Orthorhombic CsRb2KH4 from first principles

This crystal was built from Rb3KH4 (Cmmm) by replacing 33.3% of the Rb by Cs in an ordered pattern.

r2SCAN: meta-GGA DFT (our DFT code), gave the structure
HSE06: hybrid DFT (VASP), relaxed for itself
PBEsol: plane-wave DFT (our DFT code), relaxed for itself

Computing times, on virtual CPUs of a shared AMD EPYC server
Method | k-points | One run
r2SCAN (our DFT code) | 4×4×6 | 34 s on 1 CPU
PBEsol (our DFT code) | 4×4×6 | 15 s on 1 CPU
OFR2 (VASP) | 4×4×6 | not given
r2SCAN+D3(BJ) (VASP) | 4×4×6 | not given
HSE06 (VASP) | 2×2×4 | not given
HSEsol (VASP) | 2×2×4 | not given
One run is the wall time to compute the 8-atom cell from scratch, at fixed geometry with those k-points, plus any analysis of its bands, orbitals and charges, which differs between methods. Semilocal runs correct the energies, forces and stresses of HSE06 (VASP) and HSEsol (VASP) for a coarse k-mesh, and a single run's time leaves them out.

The HSE06 k-mesh is coarse, which can put its gap about 0.05 eV off.

Property | Method and value
Band gap (eV) | r2SCAN gives 2.91, HSE06 gives 3.56, PBEsol gives 2.32
Formation energy (eV/atom) | r2SCAN gives −0.259, HSE06 gives −0.184, PBEsol gives −0.192
Volume per atom (Å³) | r2SCAN gives 27.17, HSE06 gives 27.45, PBEsol gives 26.08
Mean static permittivity | r2SCAN gives 7.9, PBEsol gives 8.9
Bulk modulus (GPa) | HSE06 gives 12, PBEsol gives 12
Harmonic-mean electron mass (m_e) | r2SCAN gives 0.514, HSE06 gives 0.496, PBEsol gives 0.482

In r2SCAN the gap is indirect; the valence edge is mainly H s. Local-orbital LDA in the program CP2K disagrees on the volume per atom, giving 23.36 Å³. The cohesive energies that follow leave out zero-point motion and spin-orbit coupling. Auxiliary-field quantum Monte Carlo (AFQMC, in our DFT code with VASP) gives a cohesive energy of 1.82 ± 0.07 eV/atom at the r2SCAN geometry, while PBEsol gives 1.77, r2SCAN gives 1.80, Hartree-Fock gives 1.22 and the RPA on Hartree-Fock's orbitals gives 1.71.

At 0 K, r2SCAN finds no imaginary vibration at the zone centre.

The crystal is orthorhombic (Cmmm). Its primitive cell in extended XYZ format, in Å:
8
Lattice="4.2683 -6.0137 0 4.2683 6.0137 0 0 0 4.2341" pbc="T T T"
H 2.293 0 2.117
H 6.243 0 2.117
H 4.268 -2.894 0
H 4.268 2.894 0
K 4.268 0 0
Cs 0 0 0
Rb 2.134 3.007 2.117
Rb 2.134 -3.007 2.117

Cs has 6 H at 3.12 Å; Rb has 6 H at 3.01 Å; K has 6 H at 2.89 to 2.90 Å.